Relaxed structures: Ni3Al

In Ni3Al, one Al atom in 8 was replaced by Nb or Rh. All runs used one cell of 32 atoms, in which the atoms and the lattice relaxed.

Nb substituting for Al in Ni3Al (Pm-3m), 1 in 8, spin-polarized, relaxed in r2SCAN:
{"group": "Pm-3m", "cell": {"a": 7.078}, "sites": [["Al", "1b", 0.5, 0.5, 0.5], ["Al", "3c", 0, 0.5, 0.5], ["Al", "3d", 0, 0, 0.5], ["Nb", "1a", 0, 0, 0], ["Ni", "12i", 0, 0.2532, 0.2532], ["Ni", "12j", 0.2513, 0.2513, 0.5]]}

Nb substituting for Al in Ni3Al (Pm-3m), 1 in 8, spin-polarized, relaxed in PBEsol:
{"group": "Pm-3m", "cell": {"a": 7.062}, "sites": [["Al", "1b", 0.5, 0.5, 0.5], ["Al", "3c", 0, 0.5, 0.5], ["Al", "3d", 0, 0, 0.5], ["Nb", "1a", 0, 0, 0], ["Ni", "12i", 0, 0.2527, 0.2527], ["Ni", "12j", 0.2511, 0.2511, 0.5]]}

Nb substituting for Al in Ni3Al (Pm-3m), 1 in 8, spin-polarized, relaxed in r2SCAN+rVV10:
{"group": "Pm-3m", "cell": {"a": 7.059}, "sites": [["Al", "1b", 0.5, 0.5, 0.5], ["Al", "3c", 0, 0.5, 0.5], ["Al", "3d", 0, 0, 0.5], ["Nb", "1a", 0, 0, 0], ["Ni", "12i", 0, 0.2532, 0.2532], ["Ni", "12j", 0.2513, 0.2513, 0.5]]}

Nb substituting for Al in Ni3Al (Pm-3m), 1 in 8, spin-polarized, relaxed in HSE06:
{"group": "Pm-3m", "cell": {"a": 7.091}, "sites": [["Al", "1b", 0.5, 0.5, 0.5], ["Al", "3c", 0, 0.5, 0.5], ["Al", "3d", 0, 0, 0.5], ["Nb", "1a", 0, 0, 0], ["Ni", "12i", 0, 0.2522, 0.2522], ["Ni", "12j", 0.2509, 0.2509, 0.5]]}

Nb substituting for Al in Ni3Al (Pm-3m), 1 in 8, spin-polarized, relaxed in HISS:
{"group": "Pm-3m", "cell": {"a": 7.072}, "sites": [["Al", "1b", 0.5, 0.5, 0.5], ["Al", "3c", 0, 0.5, 0.5], ["Al", "3d", 0, 0, 0.5], ["Nb", "1a", 0, 0, 0], ["Ni", "12i", 0, 0.252, 0.252], ["Ni", "12j", 0.2512, 0.2512, 0.5]]}

Rh substituting for Al in Ni3Al (Pm-3m), 1 in 8, spin-polarized, relaxed in r2SCAN:
{"group": "Pm-3m", "cell": {"a": 7.071}, "sites": [["Al", "1b", 0.5, 0.5, 0.5], ["Al", "3c", 0, 0.5, 0.5], ["Al", "3d", 0, 0, 0.5], ["Ni", "12i", 0, 0.2507, 0.2507], ["Ni", "12j", 0.2503, 0.2503, 0.5], ["Rh", "1a", 0, 0, 0]]}

Rh substituting for Al in Ni3Al (Pm-3m), 1 in 8, spin-polarized, relaxed in PBEsol:
{"group": "Pm-3m", "cell": {"a": 7.05}, "sites": [["Al", "1b", 0.5, 0.5, 0.5], ["Al", "3c", 0, 0.5, 0.5], ["Al", "3d", 0, 0, 0.5], ["Ni", "12i", 0, 0.25, 0.25], ["Ni", "12j", 0.2504, 0.2504, 0.5], ["Rh", "1a", 0, 0, 0]]}

Rh substituting for Al in Ni3Al (Pm-3m), 1 in 8, spin-polarized, relaxed in r2SCAN+rVV10:
{"group": "Pm-3m", "cell": {"a": 7.051}, "sites": [["Al", "1b", 0.5, 0.5, 0.5], ["Al", "3c", 0, 0.5, 0.5], ["Al", "3d", 0, 0, 0.5], ["Ni", "12i", 0, 0.2507, 0.2507], ["Ni", "12j", 0.2503, 0.2503, 0.5], ["Rh", "1a", 0, 0, 0]]}

Rh substituting for Al in Ni3Al (Pm-3m), 1 in 8, spin-polarized, relaxed in HSE06 (doubtful):
{"group": "Pm-3m", "cell": {"a": 7.116}, "sites": [["Al", "1b", 0.5, 0.5, 0.5], ["Al", "3c", 0, 0.5, 0.5], ["Al", "3d", 0, 0, 0.5], ["Ni", "12i", 0, 0.2506, 0.2506], ["Ni", "12j", 0.2496, 0.2496, 0.5], ["Rh", "1a", 0, 0, 0]]}

Rh substituting for Al in Ni3Al (Pm-3m), 1 in 8, spin-polarized, relaxed in HISS (doubtful: the run may have ended in a false, metastable or unconverged electronic or spin state):
{"group": "Pm-3m", "cell": {"a": 7.106}, "sites": [["Al", "1b", 0.5, 0.5, 0.5], ["Al", "3c", 0, 0.5, 0.5], ["Al", "3d", 0, 0, 0.5], ["Ni", "12i", 0, 0.253, 0.253], ["Ni", "12j", 0.2505, 0.2505, 0.5], ["Rh", "1a", 0, 0, 0]]}
